Relaxed structures: WMoS3Se

In WMoS3Se, a fraction x of the S atoms was replaced by Te. Every composition used one cell of 12 atoms with 6 of these sites, and the atoms and the lattice relaxed.

WMoS3Se (R3m), relaxed in r2SCAN+rVV10:
{"group": "R3m", "cell": {"a": 3.204, "c": 37.856}, "sites": [["Mo", "3a", 0, 0, 0.4973], ["S", "3a", 0, 0, 0.2937], ["S", "3a", 0, 0, 0.3756], ["S", "3a", 0, 0, 0.7902], ["Se", "3a", 0, 0, 0.8757], ["W", "3a", 0, 0, 0.0013]]}

WMoS3Se (started in R3m), relaxed in rVV10 (doubtful: it relaxed to a cell whose proportions differ from the given one's by over 8%):
{"group": "Cm", "cell": {"a": 5.629, "b": 3.25, "c": 12.729, "beta": 98.48}, "sites": [["Mo", "2a", 0.4972, 0, 0.4915], ["S", "2a", 0.2894, 0.5, 0.3683], ["S", "2a", 0.2931, 0, 0.8794], ["S", "2a", 0.3764, 0, 0.1292], ["Se", "2a", 0.3765, 0.5, 0.6293], ["W", "2a", 0.0014, 0, 0.0043]]}

WMoTeS2Se (Pm), relaxed in rVV10 (doubtful: it relaxed to a cell whose proportions differ from the given one's by over 8%):
{"group": "Pm", "cell": {"a": 5.757, "b": 3.344, "c": 13.504, "beta": 98.84}, "sites": [["Mo", "1a", 0.5077, 0, 0.5028], ["Mo", "1b", 0.9931, 0.5, 0.5014], ["S", "1a", 0.6264, 0, 0.8786], ["S", "1b", 0.1175, 0.5, 0.8737], ["S", "1b", 0.2065, 0.5, 0.1068], ["S", "1b", 0.7087, 0.5, 0.6167], ["Se", "1a", 0.1251, 0, 0.3778], ["Se", "1b", 0.6162, 0.5, 0.3729], ["Te", "1a", 0.2195, 0, 0.647], ["Te", "1a", 0.7165, 0, 0.1369], ["W", "1a", 0.0047, 0, 0.9915], ["W", "1b", 0.49, 0.5, 0.99]]}

W2Mo2Te3S3Se2 (Pm), relaxed in rVV10 (doubtful: it relaxed to a cell whose proportions differ from the given one's by over 8%):
{"group": "Pm", "cell": {"a": 5.81, "b": 3.395, "c": 13.594, "beta": 92.97}, "sites": [["Mo", "1a", 0.4519, 0, 0.5001], ["Mo", "1b", 0.9654, 0.5, 0.4977], ["S", "1a", 0.1363, 0, 0.6085], ["S", "1a", 0.6957, 0, 0.8921], ["S", "1b", 0.2217, 0.5, 0.1083], ["Se", "1a", 0.111, 0, 0.3711], ["Se", "1b", 0.6085, 0.5, 0.3791], ["Te", "1a", 0.7246, 0, 0.1444], ["Te", "1b", 0.189, 0.5, 0.8536], ["Te", "1b", 0.6453, 0.5, 0.6419], ["W", "1a", 0.0425, 0, 0.9996], ["W", "1b", 0.54, 0.5, 0.9996]]}

W2Mo2Te5SSe2 (Pm), relaxed in rVV10 (doubtful: it relaxed to a cell whose proportions differ from the given one's by over 8%):
{"group": "Pm", "cell": {"a": 6.038, "b": 3.491, "c": 13.978, "beta": 98.26}, "sites": [["Mo", "1a", 0.4974, 0, 0.4891], ["Mo", "1b", 0.9962, 0.5, 0.4897], ["S", "1a", 0.6292, 0, 0.8916], ["Se", "1a", 0.1243, 0, 0.372], ["Se", "1b", 0.6243, 0.5, 0.372], ["Te", "1a", 0.21, 0, 0.6249], ["Te", "1a", 0.7109, 0, 0.1391], ["Te", "1b", 0.1231, 0.5, 0.8648], ["Te", "1b", 0.2113, 0.5, 0.1303], ["Te", "1b", 0.7073, 0.5, 0.626], ["W", "1a", 0.9863, 0, 0.998], ["W", "1b", 0.5116, 0.5, 0.9984]]}

WMoTe3Se (Cm), relaxed in r2SCAN+rVV10:
{"group": "Cm", "cell": {"a": 6.034, "b": 3.484, "c": 14.09, "beta": 98.27}, "sites": [["Mo", "2a", 0.0044, 0.5, 0.5131], ["Se", "2a", 0.3758, 0.5, 0.6266], ["Te", "2a", 0.2873, 0, 0.8629], ["Te", "2a", 0.2937, 0.5, 0.3819], ["Te", "2a", 0.3749, 0, 0.124], ["W", "2a", 0.4978, 0.5, 0.9936]]}

WMoTe3Se (Cm), relaxed in rVV10 (doubtful: it relaxed to a cell whose proportions differ from the given one's by over 8%):
{"group": "Cm", "cell": {"a": 6.135, "b": 3.542, "c": 14.092, "beta": 98.35}, "sites": [["Mo", "2a", 0.0044, 0.5, 0.5131], ["Se", "2a", 0.3762, 0.5, 0.6285], ["Te", "2a", 0.2868, 0, 0.8607], ["Te", "2a", 0.2932, 0.5, 0.3796], ["Te", "2a", 0.3754, 0, 0.1263], ["W", "2a", 0.4978, 0.5, 0.9937]]}
